Relaxed structures: Pt4S5Te3

One point defect at a time was put into Pt4S5Te3: S vacancy (site 5 of 5); Pt vacancy (site 1 of 4); S interstitial. The perfect cell has 24 atoms. Its lattice was held, and the atoms relaxed.

Pt4S5Te3 (Pm), relaxed in r2SCAN+rVV10:
{"group": "Pm", "cell": {"a": 6.448, "b": 3.739, "c": 10.492, "beta": 91.55}, "sites": [["Pt", "1a", 0.0247, 0, 0.9926], ["Pt", "1a", 0.985, 0, 0.5131], ["Pt", "1b", 0.4951, 0.5, 0.99], ["Pt", "1b", 0.4967, 0.5, 0.5117], ["S", "1a", 0.3368, 0, 0.8723], ["S", "1a", 0.6577, 0, 0.6323], ["S", "1b", 0.1661, 0.5, 0.617], ["S", "1b", 0.1808, 0.5, 0.1111], ["S", "1b", 0.8192, 0.5, 0.4066], ["Te", "1a", 0.3178, 0, 0.3704], ["Te", "1a", 0.6828, 0, 0.1266], ["Te", "1b", 0.8373, 0.5, 0.8564]]}

A neutral S vacancy (site 5 of 5) in Pt4S5Te3 (Pm), 24-atom cell, relaxed in r2SCAN+rVV10:
23
Lattice="-6.4471 3.739 -0.0867 6.4471 3.739 0.0867 -0.1427 3.739 -10.4908" pbc="T T T"
Pt -6.398 7.479 -10.463
Pt -3.368 5.608 -10.369
Pt 0.049 7.477 -10.376
Pt 3.082 5.608 -10.329
S -4.371 7.503 -9.169
S 2.076 7.453 -9.082
Te -1.124 5.608 -8.962
Te -1.147 9.348 -8.974
S -2.284 3.705 -6.63
S 1.001 5.608 -6.59
S -2.284 7.512 -6.63
S -5.586 5.608 -6.502
Pt -3.371 5.608 -5.453
Pt -0.22 3.776 -5.439
Pt 3.094 5.608 -5.431
Pt -0.22 7.441 -5.439
S -1.258 5.608 -4.326
Te 1.96 3.764 -3.916
Te 1.96 7.453 -3.916
Te -2.027 3.72 -1.332
Te 4.42 3.758 -1.246
S 1.175 1.869 -1.136
S 1.188 5.608 -1.092

A neutral S vacancy (site 5 of 5) in Pt4S5Te3 (Pm), 24-atom cell, relaxed in rVV10:
23
Lattice="-6.5828 3.8185 -0.0953 6.5828 3.8185 0.0953 -0.1601 3.8185 -10.4531" pbc="T T T"
Pt -6.542 7.638 -10.468
Pt -3.449 5.728 -10.368
Pt 0.041 7.636 -10.373
Pt 3.139 5.728 -10.321
S 2.108 7.607 -9.053
S -4.475 7.667 -9.149
Te -1.16 5.728 -8.934
Te -1.181 9.546 -8.945
S -2.339 3.776 -6.595
S 1.022 5.728 -6.565
S -2.339 7.679 -6.595
S -5.726 5.728 -6.458
Pt -0.245 3.847 -5.373
Pt -3.457 5.728 -5.4
Pt 3.15 5.728 -5.376
Pt -0.245 7.608 -5.373
S -1.298 5.728 -4.261
Te 1.986 3.846 -3.836
Te 1.986 7.609 -3.836
Te -2.061 3.798 -1.398
Te 4.522 3.839 -1.303
S 1.21 1.909 -1.187
S 1.219 5.728 -1.135

A neutral Pt vacancy (site 1 of 4) in Pt4S5Te3 (Pm), 24-atom cell, relaxed in r2SCAN+rVV10:
23
Lattice="-6.4471 3.739 -0.0867 6.4471 3.739 0.0867 -0.1427 3.739 -10.4908" pbc="T T T"
Pt 2.896 5.604 -10.375
Pt 2.896 9.357 -10.375
S -4.606 7.48 -9.321
S 1.903 7.48 -9.183
Te -1.298 5.648 -9.061
Te -1.298 9.313 -9.061
S -2.243 7.48 -6.67
S -2.189 3.741 -6.623
S -5.439 5.625 -6.457
S 1.008 5.597 -6.371
Pt -3.295 5.585 -5.364
Pt -0.13 3.741 -5.257
Pt 3.152 5.636 -5.277
Pt -0.154 7.48 -5.317
S -1.226 5.625 -4.205
S 5.221 5.597 -4.118
Te 1.995 7.48 -3.797
Te 2.072 3.741 -3.698
S 1.149 2.033 -1.362
Te -2.215 3.741 -1.407
S 1.149 5.45 -1.362
Te 4.811 3.741 -0.773
Pt 0.067 3.741 -0.07

A neutral Pt vacancy (site 1 of 4) in Pt4S5Te3 (Pm), 24-atom cell, relaxed in rVV10:
23
Lattice="-6.5828 3.8185 -0.0953 6.5828 3.8185 0.0953 -0.1601 3.8185 -10.4531" pbc="T T T"
Pt 2.978 5.719 -10.314
Pt 2.978 9.56 -10.314
S -4.672 7.639 -9.231
S 1.962 7.639 -9.099
Te -1.314 5.759 -8.979
Te -1.314 9.52 -8.979
S -2.278 7.639 -6.723
S -2.27 3.821 -6.645
S -5.57 5.741 -6.473
S 1.013 5.719 -6.378
Pt -3.394 5.694 -5.358
Pt -0.159 3.821 -5.257
Pt 3.189 5.766 -5.263
Pt -0.178 7.639 -5.307
S -1.284 5.742 -4.189
S 5.298 5.719 -4.094
Te 2.093 3.821 -3.663
Te 1.995 7.639 -3.729
Te -2.222 3.821 -1.413
S 1.187 2.063 -1.346
S 1.187 5.579 -1.346
Te 4.817 3.821 -0.909
Pt 0.098 3.821 -0.035

A neutral S interstitial in Pt4S5Te3 (Pm), 24-atom cell, relaxed in r2SCAN+rVV10:
25
Lattice="-6.4471 3.739 -0.0867 6.4471 3.739 0.0867 -0.1427 3.739 -10.4908" pbc="T T T"
Pt -3.219 5.608 -10.325
Pt -6.264 7.451 -10.298
Pt 3.259 5.608 -10.156
Pt 0.183 7.505 -10.212
S -4.208 7.451 -9.063
S 2.239 7.505 -8.976
Te -1.034 5.608 -8.864
Te -1.009 9.347 -8.836
S -2.218 3.777 -6.803
S -2.218 7.44 -6.803
S -5.362 5.608 -6.693
S 1.063 5.608 -6.613
Pt -0.087 3.756 -5.562
Pt -0.087 7.461 -5.562
Pt -3.236 5.608 -5.532
Pt 3.179 5.608 -5.55
S 5.28 5.608 -4.478
S -1.133 5.608 -4.417
Te 2.069 3.77 -4
Te 2.069 7.447 -4
S 0.216 1.869 -2.624
Te -1.87 3.765 -1.224
Te 4.577 3.713 -1.137
S 1.304 5.608 -1.017
S 1.292 1.87 -0.82

A neutral S interstitial in Pt4S5Te3 (Pm), 24-atom cell, relaxed in rVV10:
25
Lattice="-6.5828 3.8185 -0.0953 6.5828 3.8185 0.0953 -0.1601 3.8185 -10.4531" pbc="T T T"
Pt -3.292 5.728 -10.33
Pt -6.399 7.605 -10.285
Pt 0.184 7.669 -10.19
Pt -3.251 9.546 -10.238
S -4.295 7.605 -9.037
S 2.288 7.669 -8.942
Te -1.071 5.728 -8.835
Te -1.033 9.546 -8.805
S -2.293 3.864 -6.778
S -2.293 7.591 -6.778
S -5.478 5.728 -6.674
S 1.072 5.728 -6.58
Pt -0.106 3.841 -5.526
Pt -3.322 5.728 -5.481
Pt 3.221 5.728 -5.501
Pt -0.106 7.614 -5.526
S 5.368 5.728 -4.452
S -1.175 5.728 -4.358
Te 2.094 3.851 -3.923
Te 2.094 7.605 -3.923
S 0.213 1.909 -2.616
Te -1.895 3.846 -1.285
Te 4.687 3.79 -1.19
S 1.341 5.728 -1.059
S 1.333 1.909 -0.811
